Gd2Cd3Bi4 (Cmce)

The starting structure is that of Ba2Cd3Bi4 (Cmce), with Ba replaced by Gd.

Method
VASP relaxed the atoms and the lattice in PBE+U, with PBE PAW potentials (Cd, Gd, Bi), a 520 eV cutoff, Gaussian smearing of 0.1 eV, U = 6 eV on Gd f and 4×4×3 k-points along the computed cell's own vectors. The spins are collinear and spin–orbit coupling is left out, so no moment has an orbital part. An atom's moment is the part within a sphere round it, so the atoms' moments needn't add up to the cell's. In a test, a search of spin orders like the one below ended with antiparallel spins for three in four known antiferromagnets, and with parallel ones for seven in eight ferromagnets.

Computing times, on virtual CPUs of a shared Intel Xeon server
Method | k-points | Work | Runs | Total CPU time
PBE+U (VASP) | 4×4×3 | 1 cell of 18 atoms, relaxed | 8 | 16 h
A total includes any relaxation, mostly from another method's geometry, and further runs for band edges, spin states, other properties or references, whose cells and meshes can differ.

A machine-learned potential finds that the relaxed structure, once disturbed, distorts and gains about 58 meV per atom or more. The PBE+U formation energy is against the pure elements, each relaxed by the same method, and has no fitted corrections. In a test on known compounds, such values lay typically 0.05 eV per atom from measured enthalpies, and over 0.18 in one case of ten. It doesn't show whether the crystal is stable against other compounds.

Results
Property | Method and value
Net spin moment of the 18-atom cell | PBE+U gives 29.39 μB
Formation energy | PBE+U gives −0.242 eV/atom
Volume | PBE+U gives 29.41 Å³ per atom

In PBE+U the state given has parallel spins, and no gap or one of under 0.1 eV. Its spins started with sizes of 7 μB on Gd. The crystal was first relaxed from a start with parallel spins, and two other patterns of signs were then tried at that geometry. The first state is the one given. The nearest other had antiparallel spins that cancel, and lay 11 meV per atom of Gd above it. An order that wasn't tried may lie lower. The relaxation kept the symmetry of the atoms and their starting spins. Any distortions of under 0.02 Å were then averaged out.

Structure
The crystal is orthorhombic, Cmce (No. 64), with a = 6.689 Å, b = 16.409 Å, c = 9.645 Å. These and the sites are of the conventional cell, and the computed one has 18 atoms.

Element | Site | Position | Spin moment in PBE+U (μB)
Cd | 8e | 1/4, 0.2116, 1/4 | 0.00
Cd | 4b | 0, 0, 1/2 | −0.01
Gd | 8f | 0, 0.3787, 0.4323 | 7.00
Bi | 8f | 0, 0.3159, 0.0632 | −0.06
Bi | 8e | 1/4, 0.0308, 1/4 | −0.04